Relaxed structures: MnZn3

A uniaxial stress strained MnZn3 along [1-100]. Positive strain is tensile. The atoms and the rest of the lattice relaxed, so that the only stress is the imposed one.

MnZn3 (P63/mmc), -1% uniaxial strain along [1-100], spin-polarized, relaxed in PBEsol (VASP):
{"group": "Cmcm", "cell": {"a": 5.385, "b": 9.183, "c": 4.269}, "sites": [["Mn", "4c", 0, 0.3354, 0.25], ["Zn", "4c", 0, 0.1681, 0.75], ["Zn", "8g", 0.2483, 0.4148, 0.75]]}

MnZn3 (P63/mmc), +1% uniaxial strain along [1-100], spin-polarized, relaxed in PBEsol (VASP):
{"group": "Cmcm", "cell": {"a": 5.332, "b": 9.368, "c": 4.257}, "sites": [["Mn", "4c", 0, 0.3315, 0.75], ["Zn", "4c", 0, 0.1685, 0.25], ["Zn", "8g", 0.2468, 0.4167, 0.25]]}

MnZn3 (P63/mmc), +2% uniaxial strain along [1-100], spin-polarized, relaxed in PBEsol (VASP):
{"group": "Cmcm", "cell": {"a": 5.312, "b": 9.461, "c": 4.249}, "sites": [["Mn", "4c", 0, 0.33, 0.75], ["Zn", "4c", 0, 0.1686, 0.25], ["Zn", "8g", 0.2464, 0.4174, 0.25]]}

MnZn3 (P63/mmc), +2% uniaxial strain along [1-100], other dimensions held, spin-polarized, relaxed in PBEsol (VASP):
{"group": "Cmcm", "cell": {"a": 5.355, "b": 9.461, "c": 4.264}, "sites": [["Mn", "4c", 0, 0.331, 0.75], ["Zn", "4c", 0, 0.1685, 0.25], ["Zn", "8g", 0.2466, 0.4169, 0.25]]}
